PdTeBr2 (P21/m)

This crystal was built from PdTeI2 (P-1) by replacing I by Br.

The geometry is from r2SCAN+D3(BJ) (our DFT code, 500 eV cutoff) under symmetry constraints. Single-point runs followed with the hybrid HSE06+D3(BJ) (VASP) and GAM (VASP). Values from rVV10 (our DFT code) follow a separate relaxation.

Computing times, on virtual CPUs of a shared AMD EPYC server
Method | k-points | One run
r2SCAN+D3(BJ) (our DFT code) | 10×6×5 | 1.7 min on 1 CPU
rVV10 (our DFT code) | 10×6×5 | 73 s on 1 CPU
GAM (VASP) | 10×6×5 | not given
r2SCAN+rVV10 (VASP) | 10×6×5 | not given
HSE06+D3(BJ) (VASP) | 6×4×3 | not given
PBEsol+DMFT (w2dynamics) | 10×6×4 | not given
One run is the wall time to compute the 8-atom cell from scratch, at fixed geometry with those k-points, plus any analysis of its bands, orbitals and charges, which differs between methods. DMFT's k-points and times are for primitive cells, which can have fewer atoms, and one run covers its bands and all the iterations of its loop.

Spin-orbit coupling is left out of the properties listed below, though the crystal holds Te. The formation energy's elemental references include the Br2 molecule. GAM is a nonseparable gradient functional of the Minnesota family, made for molecules, including those with transition metals. GAM typically makes a semiconductor's gap 0.7 eV too narrow.

Property | Method and value
Band gap (eV) | r2SCAN+D3(BJ) gives 0.43, HSE06+D3(BJ) gives 0.68, rVV10 gives 0.18, GAM gives 0.30
Formation energy (eV/atom) | r2SCAN+D3(BJ) gives −0.553, rVV10 gives −0.559
Volume per atom (Å³) | r2SCAN+D3(BJ) gives 26.28, rVV10 gives 26.98
Harmonic-mean electron mass (m_e) | r2SCAN+D3(BJ) gives 0.505, GAM gives 0.494
Harmonic-mean hole mass (m_e) | r2SCAN+D3(BJ) gives 0.65, GAM gives 0.62

In r2SCAN+D3(BJ) the gap is indirect; the valence edge is mainly Br p; the conduction edge is mainly Te p, Pd d and Br p. Dynamical mean-field theory (PBEsol+DMFT in w2dynamics; U = 5.2 eV and J = 0.7 eV on Pd d; a static U of 3 eV on Br p and 2 eV on Te p) describes the paramagnet at 600 K. Such results depend on U and J, and a gap is typically 0.6 eV off. The paramagnet is an insulator, whose states are 15% Pd d just below the gap and 18% just above. It has a gap of about 0.4 eV and no large unscreened d moment.

At 0 K, r2SCAN+D3(BJ) finds it unstable, with imaginary vibration at the zone centre (down to 50i cm⁻¹).

The crystal is monoclinic (P21/m). Its primitive cell in POSCAR format:
PdTeBr2
1.0
3.867 -0.2344 -0.228
0.4112 6.812 -0.0305
0.6518 3.0596 7.911
Pd Te Br
2 2 4
Direct
0.25 0.2619 0.4807
0.75 0.7381 0.5193
0.25 0.9885 0.3353
0.75 0.0115 0.6647
0.25 0.4656 0.6887
0.75 0.5344 0.3113
0.25 0.7913 0.9243
0.75 0.2087 0.0757